Computed properties of Hf3Te2Se (C2/m)

This crystal was modelled from TiTe (P4/nmm) by replacing 33.3% of the Te by Se in an ordered pattern, then replacing Ti by Hf.

How was it computed?
We optimised the atoms and lattice with plane-wave r2SCAN+D3(BJ) in VASP, keeping the symmetry. For comparison we relaxed it with rev-vdW-DF2 (VASP) and BEEF-vdW (VASP).

Computing times, on virtual CPUs of a shared Intel Xeon server
Method | k-points | One run
r2SCAN+D3(BJ) (VASP) | 7×5×7 | 3.1 min on 8 CPUs
rev-vdW-DF2 (VASP) | 7×5×7 | 2.3 min on 6 CPUs
BEEF-vdW (VASP) | 7×5×7 | 2.6 min on 8 CPUs
One run is the wall time to compute the 12-atom cell from scratch, at fixed geometry with those k-points, plus any analysis of its bands, orbitals and charges, which differs between methods.

BEEF-vdW is a GGA with nonlocal correlation for dispersion forces, fitted with surface chemistry in mind. The density of states is a broadened average over interpolated bands, and can be 20% or more from the value at the Fermi level itself.

What does the calculation predict?
Method | Formation energy (eV/atom) | Volume per atom (Å³) | Density of states within 0.4 eV of E_F (states/eV per atom)
r2SCAN+D3(BJ) | −0.934 | 23.36 | 0.56
rev-vdW-DF2 | −0.813 | 22.91 | 0.57
BEEF-vdW | −0.752 | 25.05 | 0.69

It has no band gap in r2SCAN+D3(BJ), and the states at the Fermi level are mainly Hf d.

Where are the atoms?
The crystal is monoclinic, C2/m (No. 12), with a = 15.425 Å, b = 5.139 Å, c = 7.074 Å, β = 90.3°. Its sites are Hf 4i (0.5838, 0, 0.121), 4i (0.0804, 0, 0.872), 4i (0.2481, 0, 0.122); Te 4i (0.4178, 0, 0.317), 4i (0.2491, 0, 0.688); Se 4i (0.0840, 0, 0.266).